V2WCr3 (Cmmm)

The starting structure is a calculated one from the Alexandria database (agm005723633).

Method
We optimised the atoms and lattice with plane-wave r2SCAN in our DFT code, keeping the symmetry. We then ran the hybrid HSE06 (our DFT code) on the result. For comparison we relaxed it with PBEsol (our DFT code) and the machine-learned potential MACE-MPA-0.

Computing times, on virtual CPUs of a shared AMD EPYC server
Method | k-points | One run
r2SCAN (our DFT code) | 10×10×14 | 69 s on 1 CPU
r2SCAN (VASP) | 10×10×14 | not given
PBEsol (our DFT code) | 10×10×14 | 58 s on 1 CPU
r2SCAN (our DFT code, second run) | 10×10×14 | 88 s on 2 CPUs
rMS-RPBEl (VASP) | 10×10×14 | not given
HSE06 (our DFT code) | 10×10×13 | 56 s on 12 CPUs
HSEsol (our DFT code) | 10×10×13 | 40 s on 12 CPUs
MACE-MPA-0 | n/a | under 1 s on 1 CPU
One run is the wall time to compute the 6-atom cell from scratch, at fixed geometry with those k-points, plus any analysis of its bands, orbitals and charges, which differs between methods.

The properties listed below are for a state with no moment on Cr. HSE06 tends to make a metal's bands too wide and its moments too large, so a GGA is often nearer to measurement. The density of states is a broadened average over interpolated bands, and can be 20% or more from the value at the Fermi level itself.

Structure
Orthorhombic, Cmmm (No. 65), with a = 4.166 Å, b = 12.423 Å, c = 2.943 Å
V 4i (0, 0.3317, 0)
Cr 2c (0, 1/2, 1/2), 4j (0, 0.1694, 1/2)
W 2a (0, 0, 0)

Stability
At 0 K, PBEsol finds no imaginary vibration at the zone centre. In r2SCAN it is unstable against its elements.

Properties
Formation energy (eV/atom): r2SCAN gives 0.058, PBEsol gives −0.068, MACE-MPA-0 gives −0.072
Volume per atom (Å³): r2SCAN gives 12.69, PBEsol gives 12.48, MACE-MPA-0 gives 13.07
Bulk modulus (GPa): PBEsol gives 260, MACE-MPA-0 gives 292
Density of states at E_F (states/eV per atom): r2SCAN gives 0.58, HSE06 gives 0.47, PBEsol gives 0.59
Shear modulus (GPa): PBEsol gives 104, MACE-MPA-0 gives 110
Debye temperature from elasticity (K): PBEsol gives 468, MACE-MPA-0 gives 487
Highest phonon at Γ (cm⁻¹): PBEsol gives 333, MACE-MPA-0 gives 330

It has no band gap in r2SCAN, and the states at the Fermi level are mainly Cr d and V d. It has none in HSE06 or HSEsol either.